Relaxed structures: ScIn2GaO6

In ScIn2GaO6, every Sc atom was replaced by Al, Lu or Bi. Each began in the structure of ScIn2GaO6, and the atoms and the lattice relaxed within its symmetry.

AlIn2GaO6 (R3), relaxed in LDA (VASP):
{"group": "R3", "cell": {"a": 5.134, "c": 13.922}, "sites": [["Al", "3a", 0, 0, 0.8469], ["Ga", "3a", 0, 0, 0.1499], ["In", "3a", 0, 0, 0.3615], ["In", "3a", 0, 0, 0.6351], ["O", "9b", 0.0201, 0.7173, 0.7573], ["O", "9b", 0.0479, 0.3446, 0.9116]]}

LuIn2GaO6 (R3), relaxed in LDA (VASP):
{"group": "R3", "cell": {"a": 5.363, "c": 14.107}, "sites": [["Ga", "3a", 0, 0, 0.8524], ["In", "3a", 0, 0, 0.3579], ["In", "3a", 0, 0, 0.639], ["Lu", "3a", 0, 0, 0.141], ["O", "9b", 0.0399, 0.6961, 0.9157], ["O", "9b", 0.055, 0.3761, 0.4209]]}

BiIn2GaO6 (R3), relaxed in LDA (VASP):
{"group": "R3", "cell": {"a": 5.502, "c": 14.001}, "sites": [["Bi", "3a", 0, 0, 0.8708], ["Ga", "3a", 0, 0, 0.1465], ["In", "3a", 0, 0, 0.3618], ["In", "3a", 0, 0, 0.645], ["O", "9b", 0.0038, 0.6316, 0.4145], ["O", "9b", 0.0395, 0.421, 0.9108]]}

LuIn2GaO6 (R3), held on the lattice of ScIn2GaO6, relaxed in LDA (VASP):
{"group": "R3", "cell": {"a": 5.288, "c": 14.085}, "sites": [["Ga", "3a", 0, 0, 0.8521], ["In", "3a", 0, 0, 0.3571], ["In", "3a", 0, 0, 0.6387], ["Lu", "3a", 0, 0, 0.1409], ["O", "9b", 0.0404, 0.6973, 0.9159], ["O", "9b", 0.0559, 0.3759, 0.4211]]}
